Relaxed structures: GdZnTl

Biaxial strain was applied to GdZnTl in the (0001) plane. Positive strain is tensile. The atoms and the rest of the lattice relaxed, so that the only stress is the imposed one.

GdZnTl (P63/mmc), -0.8% biaxial strain in the (0001) plane, spin-polarized, relaxed in PBEsol (VASP):
{"group": "P6_3/mmc", "cell": {"a": 4.64, "c": 7.21}, "sites": [["Gd", "2a", 0, 0, 0], ["Tl", "2c", "1/3", "2/3", 0.25], ["Zn", "2d", "1/3", "2/3", 0.75]]}

GdZnTl (P63/mmc), +0.8% biaxial strain in the (0001) plane, spin-polarized, relaxed in PBEsol (VASP):
{"group": "P6_3/mmc", "cell": {"a": 4.715, "c": 7.084}, "sites": [["Gd", "2a", 0, 0, 0], ["Tl", "2c", "1/3", "2/3", 0.25], ["Zn", "2d", "1/3", "2/3", 0.75]]}

GdZnTl (P63/mmc), +1.6% biaxial strain in the (0001) plane, spin-polarized, relaxed in PBEsol (VASP):
{"group": "P6_3/mmc", "cell": {"a": 4.753, "c": 7.027}, "sites": [["Gd", "2a", 0, 0, 0], ["Tl", "2c", "1/3", "2/3", 0.25], ["Zn", "2d", "1/3", "2/3", 0.75]]}

GdZnTl (P63/mmc), +1.6% biaxial strain in the (0001) plane, other dimensions held, spin-polarized, relaxed in PBEsol (VASP):
{"group": "P6_3/mmc", "cell": {"a": 4.753, "c": 7.143}, "sites": [["Gd", "2a", 0, 0, 0], ["Tl", "2c", "1/3", "2/3", 0.25], ["Zn", "2d", "1/3", "2/3", 0.75]]}
